Relaxed structures: WVO4

In WVO4, the spins of the V atoms were started parallel, alternating in sign from one plane of V to the next, or absent. Indices refer to the conventional cell of the ordered crystal (Cmmm). On the tetragonal axes of the simpler crystal in which V and W aren't told apart, (001) is of the type {001}, (010) is of the type {110} and (110) is of the type {100}. The atoms, the lattice and the sizes of the moments relaxed in each state.

WVO4 (Cmmm), spins alternating (001) planes, relaxed in PBE (VASP):
{"group": "Cmmm", "cell": {"a": 6.667, "b": 6.847, "c": 2.838}, "sites": [["O", "4g", 0.2086, 0, 0], ["O", "4j", 0, 0.2893, 0.5], ["V", "2d", 0, 0, 0.5], ["W", "2b", 0, 0.5, 0]]}

WVO4 (Cmmm), spins alternating (010) planes, relaxed in PBE (VASP):
{"group": "Cmmm", "cell": {"a": 6.65, "b": 6.856, "c": 2.852}, "sites": [["O", "4g", 0.2075, 0, 0], ["O", "4j", 0, 0.2905, 0.5], ["V", "2d", 0, 0, 0.5], ["W", "2b", 0, 0.5, 0]]}

WVO4 (started in Cmmm), spins alternating (110) planes, relaxed in PBE (VASP):
{"group": "P2/m", "cell": {"a": 4.765, "b": 2.861, "c": 4.777, "beta": 91.84}, "sites": [["O", "2m", 0.2083, 0, 0.2057], ["O", "2n", 0.2907, 0.5, 0.707], ["V", "1b", 0, 0.5, 0], ["W", "1g", 0.5, 0, 0.5]]}

WVO4 (Cmmm), no spin, relaxed in PBE (VASP):
{"group": "Cmmm", "cell": {"a": 6.705, "b": 6.86, "c": 2.775}, "sites": [["O", "4g", 0.2074, 0, 0], ["O", "4j", 0, 0.2846, 0.5], ["V", "2d", 0, 0, 0.5], ["W", "2b", 0, 0.5, 0]]}
